Relaxed structures: TiIrO4

The outermost plane of O on both faces of a (110) film of TiIrO4 was replaced by S or Se. The film has 24 atoms in its cell. They relaxed, at the in-plane lattice that an earlier step gave it.

A (110) film of TiIrO4, about 9 Å thick ({100} on the underlying tetragonal axes), relaxed in PBEsol:
24
Lattice="5.4844 -0.0002 0 -2.3191 4.9699 0 0 0 21.8157" pbc="T T F"
O 2.094 2.148 6.393
O -1.847 4.672 6.396
Ti 2.593 3.586 7.399
Ir 0.802 1.258 7.525
O 4.663 0.511 8.298
O 0.923 3.099 8.394
O 3.713 2.979 8.749
O 1.983 0.501 8.776
Ir 3.59 1.255 9.707
Ti -0.182 3.723 9.776
O -0.304 2.038 10.641
O 1.249 4.498 10.744
O 2.408 2.013 11.072
O -1.464 4.523 11.174
Ti 0.978 1.238 12.039
Ir 2.43 3.74 12.109
O 0.824 2.986 13.039
O 4.872 0.494 13.067
O 2.082 0.614 13.422
O 3.504 2.996 13.518
Ir -0.357 3.743 14.291
Ti 3.753 1.101 14.417
O -0.687 2.187 15.42
O 0.934 4.633 15.422

A (110) film of TiIrO4, about 9 Å thick ({100} on the underlying tetragonal axes), with S for the outermost O, relaxed in PBEsol:
24
Lattice="5.4844 -0.0002 0 -2.3191 4.9699 0 0 0 22.0305" pbc="T T F"
S 5.438 0.027 5.778
S 2.493 1.92 6.037
Ir 0.866 1.198 7.393
Ti 2.441 3.61 7.725
O 4.719 0.478 8.382
O 0.891 3.012 8.452
O 1.997 0.514 8.913
O 3.717 2.987 8.904
Ir 3.662 1.222 9.829
Ti -0.237 3.877 9.915
O -0.25 2.027 10.744
O 1.344 4.424 10.801
O 2.503 1.939 11.23
O -1.41 4.512 11.287
Ti 0.923 1.392 12.116
Ir 2.502 3.707 12.202
O 4.876 0.502 13.126
O 0.838 2.999 13.118
O 2.051 0.527 13.578
O 3.559 2.963 13.649
Ti 3.601 1.125 14.306
Ir -0.294 3.683 14.638
S 1.334 4.405 15.994
S 4.278 2.512 16.253

A (110) film of TiIrO4, about 9 Å thick ({100} on the underlying tetragonal axes), with Se for the outermost O, relaxed in PBEsol:
24
Lattice="5.4844 -0.0002 0 -2.3191 4.9699 0 0 0 22.0305" pbc="T T F"
Se 4.934 0.441 5.672
Se 2.619 1.838 5.868
Ir 0.873 1.189 7.37
Ti 2.487 3.602 7.759
O 4.818 0.396 8.476
O 0.994 2.974 8.51
O 2.069 0.446 8.841
O 3.793 2.917 8.857
Ir 3.676 1.19 9.842
Ti -0.226 3.866 9.909
O -0.272 2.021 10.791
O 1.316 4.417 10.85
O 2.476 1.932 11.181
O -1.431 4.506 11.24
Ti 0.933 1.381 12.121
Ir 2.516 3.675 12.189
O 4.952 0.432 13.174
O 0.91 2.931 13.19
O 2.154 0.489 13.521
O 3.658 2.881 13.554
Ti 3.646 1.117 14.271
Ir -0.287 3.674 14.66
Se 1.459 4.323 16.162
Se 3.774 2.926 16.359
